Relaxed structures: Ir2Co2NiAl5

The outermost plane of Al on both faces of a (110) film of Ir2Co2NiAl5 was replaced by Si, Ag or Pt. The film has 30 atoms in its cell. They relaxed, at the in-plane lattice that an earlier step gave it.

A (110) film of Ir2Co2NiAl5, about 8 Å thick ({101} on the underlying tetragonal axes), relaxed in PBEsol (our DFT code):
30
Lattice="6.5959 0.0002 0 -0.1989 7.0475 0 0 0 20.4535" pbc="T T F"
Al 1.232 3.762 6.664
Ir 4.546 6.875 6.72
Al 4.083 2.274 6.997
Co 0.347 5.838 7.18
Al 0.024 1.199 7.514
Ni 3.311 4.638 7.558
Al 2.364 6.979 7.9
Co 5.913 3.51 8.123
Ir 1.996 2.348 8.554
Al 5.199 5.78 8.756
Al 1.211 4.786 9.146
Ir 4.612 1.147 9.226
Co 0.702 0.043 9.663
Al 3.99 3.581 9.676
Al 0 2.377 10.227
Ni 3.199 5.9 10.227
Al 2.606 1.173 10.777
Co 5.894 4.71 10.791
Ir 1.984 3.606 11.228
Al 5.186 7.015 11.307
Al 1.198 6.021 11.698
Ir 4.6 2.405 11.899
Co 0.683 1.243 12.33
Al 4.033 4.822 12.554
Ni 3.285 0.115 12.896
Al -0.024 3.554 12.939
Co 6.05 5.963 13.274
Al 2.513 2.479 13.457
Ir 1.851 4.926 13.733
Al 5.364 0.992 13.79

A (110) film of Ir2Co2NiAl5, about 8 Å thick ({101} on the underlying tetragonal axes), relaxed in vdW-DF3-opt2 (Quantum ESPRESSO):
30
Lattice="6.5959 0.0002 0 -0.1989 7.0475 0 0 0 20.4535" pbc="T T F"
Al 1.222 3.746 6.619
Ir 4.541 6.88 6.668
Al 4.088 2.275 6.958
Co 0.38 5.831 7.165
Al 0.028 1.182 7.493
Ni 3.309 4.622 7.527
Al 2.375 6.973 7.883
Co 5.912 3.501 8.112
Ir 1.994 2.34 8.541
Al 5.2 5.779 8.721
Al 1.212 4.78 9.139
Ir 4.615 1.144 9.218
Co 0.707 0.034 9.67
Al 3.99 3.583 9.669
Al 0 2.377 10.227
Ni 3.199 5.9 10.227
Al 2.607 1.17 10.784
Co 5.89 4.72 10.783
Ir 1.982 3.61 11.235
Al 5.185 7.021 11.314
Al 1.197 6.022 11.732
Ir 4.602 2.414 11.913
Co 0.684 1.252 12.342
Al 4.022 4.827 12.57
Ni 3.287 0.132 12.926
Al -0.028 3.571 12.96
Co 6.017 5.97 13.289
Al 2.508 2.478 13.496
Al 5.374 1.007 13.835
Ir 1.856 4.921 13.786

A (110) film of Ir2Co2NiAl5, about 8 Å thick ({101} on the underlying tetragonal axes), with Si for the outermost Al, relaxed in PBEsol (our DFT code):
30
Lattice="6.5959 0.0002 0 -0.1989 7.0475 0 0 0 20.1266" pbc="T T F"
Ir 4.521 6.907 6.534
Si 1.199 3.819 6.642
Al 4.084 2.283 6.832
Co 0.415 5.813 7.038
Al 0.025 1.176 7.334
Ni 3.233 4.634 7.368
Al 2.382 7 7.761
Co 5.943 3.493 7.963
Ir 1.984 2.362 8.378
Al 5.193 5.771 8.547
Al 1.208 4.808 9.032
Ir 4.607 1.155 9.058
Co 0.697 0.046 9.502
Al 3.987 3.589 9.499
Al 0 2.377 10.063
Ni 3.199 5.9 10.063
Al 2.609 1.164 10.628
Co 5.899 4.707 10.624
Ir 1.989 3.599 11.068
Al 5.189 6.993 11.094
Al 1.204 6.03 11.58
Ir 4.612 2.391 11.748
Co 0.653 1.26 12.164
Al 4.016 4.801 12.366
Ni 3.363 0.119 12.759
Al -0.025 3.577 12.793
Co 5.982 5.988 13.088
Al 2.512 2.47 13.295
Si 5.397 0.934 13.485
Ir 1.876 4.894 13.592

A (110) film of Ir2Co2NiAl5, about 8 Å thick ({101} on the underlying tetragonal axes), with Si for the outermost Al, relaxed in vdW-DF3-opt2 (Quantum ESPRESSO):
30
Lattice="6.5959 0.0002 0 -0.1989 7.0475 0 0 0 20.1266" pbc="T T F"
Ir 4.519 6.909 6.488
Si 1.191 3.813 6.597
Al 4.091 2.285 6.794
Co 0.429 5.815 7.024
Al 0.03 1.167 7.31
Ni 3.244 4.616 7.336
Al 2.389 6.993 7.739
Co 5.941 3.488 7.953
Ir 1.982 2.355 8.364
Al 5.192 5.771 8.523
Al 1.209 4.802 9.024
Ir 4.609 1.152 9.05
Co 0.702 0.038 9.504
Al 3.986 3.59 9.494
Al 0 2.377 10.063
Ni 3.199 5.9 10.063
Al 2.61 1.163 10.633
Co 5.894 4.715 10.622
Ir 1.988 3.602 11.076
Al 5.188 6.999 11.103
Al 1.206 6.03 11.604
Ir 4.614 2.398 11.762
Co 0.655 1.265 12.173
Al 4.008 4.807 12.388
Ni 3.352 0.137 12.791
Al -0.03 3.587 12.817
Co 5.968 5.986 13.103
Al 2.505 2.468 13.333
Si 5.405 0.941 13.529
Ir 1.878 4.891 13.639

A (110) film of Ir2Co2NiAl5, about 8 Å thick ({101} on the underlying tetragonal axes), with Ag for the outermost Al, spin-polarized, relaxed in PBEsol (our DFT code):
30
Lattice="6.5959 0.0002 0 -0.1989 7.0475 0 0 0 20.1266" pbc="T T F"
Ag 1.255 3.627 6.159
Ir 4.543 6.888 6.58
Al 4.052 2.309 6.856
Co 0.257 5.847 7.001
Al 0.028 1.255 7.339
Ni 3.349 4.658 7.445
Al 2.352 6.976 7.765
Co 5.892 3.561 7.977
Ir 2.008 2.34 8.426
Al 5.177 5.798 8.638
Al 1.234 4.752 8.919
Ir 4.625 1.145 9.066
Co 0.691 0.035 9.488
Al 4.002 3.577 9.53
Al 0 2.377 10.063
Ni 3.199 5.9 10.063
Al 2.595 1.176 10.596
Co 5.905 4.718 10.638
Ir 1.971 3.609 11.061
Al 5.362 0.002 11.207
Al 1.22 6.002 11.489
Ir 4.588 2.414 11.701
Co 0.704 1.192 12.149
Al 4.045 4.825 12.361
Ni 3.247 0.095 12.681
Al -0.028 3.498 12.788
Co 6.14 5.954 13.126
Al 2.544 2.445 13.27
Ir 1.854 4.913 13.546
Ag 5.341 1.127 13.967

A (110) film of Ir2Co2NiAl5, about 8 Å thick ({101} on the underlying tetragonal axes), with Pt for the outermost Al, spin-polarized, relaxed in PBEsol (our DFT code):
30
Lattice="6.5959 0.0002 0 -0.1989 7.0475 0 0 0 20.1266" pbc="T T F"
Pt 1.221 3.699 6.373
Ir 4.546 6.93 6.59
Al 3.995 2.312 6.824
Co 0.207 5.819 6.951
Al 0.055 1.347 7.211
Ni 3.375 4.64 7.447
Al 2.344 6.961 7.749
Co 5.84 3.593 7.963
Ir 2.025 2.306 8.455
Al 5.173 5.825 8.651
Al 1.223 4.743 8.905
Ir 4.644 1.164 9.064
Co 0.699 0.031 9.473
Al 3.98 3.597 9.534
Al 0 2.377 10.063
Ni 3.199 5.9 10.063
Al 2.617 1.156 10.593
Co 5.897 4.722 10.654
Ir 1.952 3.59 11.062
Al 5.373 0.011 11.222
Al 1.224 5.976 11.475
Ir 4.571 2.447 11.671
Co 0.756 1.16 12.163
Al 4.053 4.84 12.378
Ni 3.221 0.113 12.679
Al -0.055 3.406 12.916
Co 6.19 5.982 13.176
Al 2.601 2.441 13.303
Ir 1.851 4.871 13.536
Pt 5.375 1.055 13.753
